Relaxed structures: CaMgSi2O6

A uniaxial stress strained CaMgSi2O6 along [010]. Positive strain is tensile. The atoms and the rest of the lattice relaxed, so that the only stress is the imposed one.

CaMgSi2O6 (C2/c), relaxed in PBE (Quantum ESPRESSO):
{"group": "C2/c", "cell": {"a": 9.892, "b": 9.027, "c": 5.332, "beta": 106.47}, "sites": [["Ca", "4e", 0, 0.2989, 0.25], ["Mg", "4e", 0, 0.0927, 0.75], ["O", "8f", 0.1155, 0.0881, 0.143], ["O", "8f", 0.1373, 0.2509, 0.6792], ["O", "8f", 0.1501, 0.4848, 0.9974], ["Si", "8f", 0.2138, 0.4069, 0.7668]]}

CaMgSi2O6 (C2/c), -1.5% uniaxial strain along [010], relaxed in PBE (Quantum ESPRESSO):
{"group": "C2/c", "cell": {"a": 9.936, "b": 8.891, "c": 5.344, "beta": 106.45}, "sites": [["Ca", "4e", 0, 0.3007, 0.25], ["Mg", "4e", 0, 0.0922, 0.75], ["O", "8f", 0.1156, 0.0891, 0.1429], ["O", "8f", 0.1373, 0.2489, 0.6772], ["O", "8f", 0.1509, 0.4835, 0.9981], ["Si", "8f", 0.2146, 0.4062, 0.7666]]}

CaMgSi2O6 (C2/c), -0.75% uniaxial strain along [010], relaxed in PBE (Quantum ESPRESSO):
{"group": "C2/c", "cell": {"a": 9.914, "b": 8.959, "c": 5.338, "beta": 106.46}, "sites": [["Ca", "4e", 0, 0.2998, 0.25], ["Mg", "4e", 0, 0.0924, 0.75], ["O", "8f", 0.1156, 0.0886, 0.1429], ["O", "8f", 0.1373, 0.2499, 0.6782], ["O", "8f", 0.1505, 0.4841, 0.9978], ["Si", "8f", 0.2141, 0.4065, 0.7667]]}

CaMgSi2O6 (C2/c), +0.75% uniaxial strain along [010], relaxed in PBE (Quantum ESPRESSO):
{"group": "C2/c", "cell": {"a": 9.871, "b": 9.095, "c": 5.326, "beta": 106.49}, "sites": [["Ca", "4e", 0, 0.2981, 0.25], ["Mg", "4e", 0, 0.093, 0.75], ["O", "8f", 0.1155, 0.0876, 0.143], ["O", "8f", 0.1372, 0.2519, 0.6802], ["O", "8f", 0.1498, 0.4854, 0.9969], ["Si", "8f", 0.2134, 0.4072, 0.7668]]}

CaMgSi2O6 (C2/c), +1.5% uniaxial strain along [010], relaxed in PBE (Quantum ESPRESSO):
{"group": "C2/c", "cell": {"a": 9.852, "b": 9.162, "c": 5.321, "beta": 106.52}, "sites": [["Ca", "4e", 0, 0.2972, 0.25], ["Mg", "4e", 0, 0.0933, 0.75], ["O", "8f", 0.1154, 0.0872, 0.143], ["O", "8f", 0.1372, 0.2529, 0.6812], ["O", "8f", 0.1495, 0.4861, 0.9963], ["Si", "8f", 0.2131, 0.4075, 0.7667]]}

CaMgSi2O6 (C2/c), +1.5% uniaxial strain along [010], other dimensions held, relaxed in PBE (Quantum ESPRESSO):
{"group": "C2/c", "cell": {"a": 9.892, "b": 9.162, "c": 5.332, "beta": 106.47}, "sites": [["Ca", "4e", 0, 0.2973, 0.25], ["Mg", "4e", 0, 0.0935, 0.75], ["O", "8f", 0.1156, 0.0875, 0.1431], ["O", "8f", 0.137, 0.2532, 0.681], ["O", "8f", 0.1503, 0.4864, 0.9958], ["Si", "8f", 0.2134, 0.4075, 0.7663]]}
